Magnetic moments of MgGd2Ni2 (P4/mbm)

The starting structure is Materials Project mp-1205657.

VASP relaxed the atoms and the lattice in PBE+U, with PBE PAW potentials (Mg, Ni_pv, Gd), a 520 eV cutoff, Gaussian smearing of 0.1 eV, U = 6 eV on Gd f and 4×4×7 k-points along the computed cell's own vectors. The spins are collinear and spin–orbit coupling is left out, so no moment has an orbital part. An atom's moment is the part within a sphere round it, so the atoms' moments needn't add up to the cell's. In a test, a search of spin orders like the one below ended with antiparallel spins for three in four known antiferromagnets, and with parallel ones for seven in eight ferromagnets.

Computing times, on virtual CPUs of a shared Intel Xeon server
Method | k-points | Work | Runs | Total CPU time
PBE+U (VASP) | 4×4×7 | 1 cell of 10 atoms, relaxed | 5 | 31 h
A total includes any relaxation, mostly from another method's geometry, and further runs for band edges, spin states, other properties or references, whose cells and meshes can differ.

The PBE+U formation energy is against the pure elements, each relaxed by the same method, and has no fitted corrections. In a test on known compounds, such values lay typically 0.05 eV per atom from measured enthalpies, and over 0.18 in one case of ten. It doesn't show whether the crystal is stable against other compounds.

The crystal is tetragonal, P4/mbm (No. 127), with a = 7.396 Å, c = 3.804 Å. These and the sites are of the conventional cell, and the computed one has 10 atoms.

Element | Site | Position | Spin moment in PBE+U (μB)
Mg | 2a | 0, 0, 0 | 0.01
Ni | 4g | 0.3795, 0.1205, 0 | −0.09
Gd | 4h | 0.1729, 0.3271, 1/2 | 6.97

Net spin moment of the 10-atom cell: PBE+U gives 29.37 μB
Formation energy: PBE+U gives −0.327 eV/atom
Volume: PBE+U gives 20.81 Å³ per atom

In PBE+U the state given has parallel spins, and no gap or one of under 0.1 eV. Its spins started with sizes of 1.5 μB on Ni and 7 μB on Gd. The crystal was first relaxed from a start with the spin of Gd opposed to those of the 3d metals, and two other patterns of signs were then tried at that geometry. The first state is the one given. The nearest other had antiparallel spins that cancel, and lay 2 meV per atom of Gd above it. So small a difference leaves the true order open. The relaxation kept the symmetry of the atoms and their starting spins. Any distortions of under 0.02 Å were then averaged out.

The measured lattice constant a is 7.438 Å (Latka et al., 2001), while PBE+U gives 7.396 Å. The measured lattice constant c is 3.753 Å (Latka et al., 2001), while PBE+U gives 3.804 Å.